Relaxed structures: GaBPSb

In GaBPSb, every Ga atom was replaced by Al or In. Each began in the structure of GaBPSb, and the atoms and the lattice relaxed within its symmetry.

GaBPSb (P3m1), relaxed in RPBE (VASP):
{"group": "P3m1", "cell": {"a": 3.815, "c": 6.384}, "sites": [["B", "1a", 0, 0, 0.0266], ["Ga", "1b", "1/3", "2/3", 0.4792], ["P", "1a", 0, 0, 0.3405], ["Sb", "1b", "1/3", "2/3", 0.9016]]}

GaBPSb (P3m1), relaxed in LAK (VASP):
{"group": "P3m1", "cell": {"a": 3.808, "c": 6.381}, "sites": [["B", "1a", 0, 0, 0.0273], ["Ga", "1b", "1/3", "2/3", 0.4788], ["P", "1a", 0, 0, 0.3406], ["Sb", "1b", "1/3", "2/3", 0.9013]]}

AlBPSb (P3m1), relaxed in RPBE (VASP):
{"group": "P3m1", "cell": {"a": 3.812, "c": 6.42}, "sites": [["Al", "1b", "1/3", "2/3", 0.4772], ["B", "1a", 0, 0, 0.0279], ["P", "1a", 0, 0, 0.3411], ["Sb", "1b", "1/3", "2/3", 0.9018]]}

AlBPSb (P3m1), relaxed in LAK (VASP):
{"group": "P3m1", "cell": {"a": 3.803, "c": 6.404}, "sites": [["Al", "1b", "1/3", "2/3", 0.4761], ["B", "1a", 0, 0, 0.0285], ["P", "1a", 0, 0, 0.342], ["Sb", "1b", "1/3", "2/3", 0.9013]]}

InBPSb (P3m1), relaxed in RPBE (VASP):
{"group": "P3m1", "cell": {"a": 3.962, "c": 6.724}, "sites": [["B", "1a", 0, 0, 0.0268], ["In", "1b", "1/3", "2/3", 0.4854], ["P", "1a", 0, 0, 0.3236], ["Sb", "1b", "1/3", "2/3", 0.9122]]}

InBPSb (P3m1), relaxed in LAK (VASP):
{"group": "P3m1", "cell": {"a": 3.96, "c": 6.72}, "sites": [["B", "1a", 0, 0, 0.0278], ["In", "1b", "1/3", "2/3", 0.4843], ["P", "1a", 0, 0, 0.3241], ["Sb", "1b", "1/3", "2/3", 0.9119]]}

AlBPSb (P3m1), held on the lattice of GaBPSb, relaxed in RPBE (VASP):
{"group": "P3m1", "cell": {"a": 3.815, "c": 6.384}, "sites": [["Al", "1b", "1/3", "2/3", 0.4771], ["B", "1a", 0, 0, 0.0275], ["P", "1a", 0, 0, 0.3418], ["Sb", "1b", "1/3", "2/3", 0.9017]]}

AlBPSb (P3m1), held on the lattice of GaBPSb, relaxed in LAK (VASP):
{"group": "P3m1", "cell": {"a": 3.809, "c": 6.381}, "sites": [["Al", "1b", "1/3", "2/3", 0.476], ["B", "1a", 0, 0, 0.0283], ["P", "1a", 0, 0, 0.3425], ["Sb", "1b", "1/3", "2/3", 0.9013]]}

AlBPSb (P3m1), held on the lattice of GaBPSb, relaxed in LDA (CP2K):
{"group": "P3m1", "cell": {"a": 3.715, "c": 6.218}, "sites": [["Al", "1b", "1/3", "2/3", 0.4796], ["B", "1a", 0, 0, 0.0255], ["P", "1a", 0, 0, 0.3418], ["Sb", "1b", "1/3", "2/3", 0.9011]]}
